Relaxed structures: PuTl3

Biaxial strain was applied to PuTl3 in the (111) plane. Positive strain is tensile. The atoms and the rest of the lattice relaxed, so that the only stress is the imposed one.

PuTl3 (Pm-3m), +1.5% biaxial strain in the (111) plane, spin-polarized, relaxed in PBEsol (our DFT code):
{"group": "R-3m", "cell": {"a": 6.725, "c": 8.04}, "sites": [["Pu", "3a", 0, 0, 0], ["Tl", "9e", 0, 0.5, 0]]}

PuTl3 (Pm-3m), +1.5% biaxial strain in the (111) plane, spin-polarized, relaxed in LDA (our DFT code):
{"group": "R-3m", "cell": {"a": 6.634, "c": 7.927}, "sites": [["Pu", "3a", 0, 0, 0], ["Tl", "9e", 0, 0.5, 0]]}

PuTl3 (Pm-3m), +1.5% biaxial strain in the (111) plane, spin-polarized, relaxed in r2SCAN (VASP):
{"group": "R-3m", "cell": {"a": 6.848, "c": 8.165}, "sites": [["Pu", "3a", 0, 0, 0], ["Tl", "9e", 0, 0.5, 0]]}

PuTl3 (Pm-3m), +1.5% biaxial strain in the (111) plane, spin-polarized, relaxed in HSE06 (our DFT code):
{"group": "R-3m", "cell": {"a": 6.843, "c": 8.224}, "sites": [["Pu", "3a", 0, 0, 0], ["Tl", "9e", 0, 0.5, 0]]}

PuTl3 (Pm-3m), +3% biaxial strain in the (111) plane, spin-polarized, relaxed in PBEsol (our DFT code):
{"group": "R-3m", "cell": {"a": 6.824, "c": 7.966}, "sites": [["Pu", "3a", 0, 0, 0], ["Tl", "9e", 0, 0.5, 0]]}

PuTl3 (Pm-3m), +3% biaxial strain in the (111) plane, spin-polarized, relaxed in LDA (our DFT code):
{"group": "R-3m", "cell": {"a": 6.732, "c": 7.849}, "sites": [["Pu", "3a", 0, 0, 0], ["Tl", "9e", 0, 0.5, 0]]}

PuTl3 (Pm-3m), +3% biaxial strain in the (111) plane, spin-polarized, relaxed in r2SCAN (VASP):
{"group": "R-3m", "cell": {"a": 6.949, "c": 8.082}, "sites": [["Pu", "3a", 0, 0, 0], ["Tl", "9e", 0, 0.5, 0]]}

PuTl3 (Pm-3m), +3% biaxial strain in the (111) plane, spin-polarized, relaxed in HSE06 (our DFT code):
{"group": "R-3m", "cell": {"a": 6.945, "c": 8.156}, "sites": [["Pu", "3a", 0, 0, 0], ["Tl", "9e", 0, 0.5, 0]]}

PuTl3 (Pm-3m), +4.5% biaxial strain in the (111) plane, spin-polarized, relaxed in PBEsol (our DFT code):
{"group": "R-3m", "cell": {"a": 6.924, "c": 7.889}, "sites": [["Pu", "3a", 0, 0, 0], ["Tl", "9e", 0, 0.5, 0]]}

PuTl3 (Pm-3m), +4.5% biaxial strain in the (111) plane, spin-polarized, relaxed in LDA (our DFT code):
{"group": "R-3m", "cell": {"a": 6.83, "c": 7.768}, "sites": [["Pu", "3a", 0, 0, 0], ["Tl", "9e", 0, 0.5, 0]]}

PuTl3 (Pm-3m), +4.5% biaxial strain in the (111) plane, spin-polarized, relaxed in r2SCAN (VASP):
{"group": "R-3m", "cell": {"a": 7.05, "c": 7.996}, "sites": [["Pu", "3a", 0, 0, 0], ["Tl", "9e", 0, 0.5, 0]]}

PuTl3 (Pm-3m), +4.5% biaxial strain in the (111) plane, spin-polarized, relaxed in HSE06 (our DFT code):
{"group": "R-3m", "cell": {"a": 7.046, "c": 8.078}, "sites": [["Pu", "3a", 0, 0, 0], ["Tl", "9e", 0, 0.5, 0]]}

PuTl3 (Pm-3m), +4.5% biaxial strain in the (111) plane, other dimensions held, spin-polarized, relaxed in PBEsol (our DFT code):
{"group": "R-3m", "cell": {"a": 6.924, "c": 8.115}, "sites": [["Pu", "3a", 0, 0, 0], ["Tl", "9e", 0, 0.5, 0]]}

PuTl3 (Pm-3m), +4.5% biaxial strain in the (111) plane, other dimensions held, spin-polarized, relaxed in LDA (our DFT code):
{"group": "R-3m", "cell": {"a": 6.83, "c": 8.005}, "sites": [["Pu", "3a", 0, 0, 0], ["Tl", "9e", 0, 0.5, 0]]}

PuTl3 (Pm-3m), +4.5% biaxial strain in the (111) plane, other dimensions held, spin-polarized, relaxed in r2SCAN (VASP):
{"group": "R-3m", "cell": {"a": 7.05, "c": 8.263}, "sites": [["Pu", "3a", 0, 0, 0], ["Tl", "9e", 0, 0.5, 0]]}

PuTl3 (Pm-3m), +4.5% biaxial strain in the (111) plane, other dimensions held, spin-polarized, relaxed in HSE06 (our DFT code):
{"group": "R-3m", "cell": {"a": 7.046, "c": 8.258}, "sites": [["Pu", "3a", 0, 0, 0], ["Tl", "9e", 0, 0.5, 0]]}
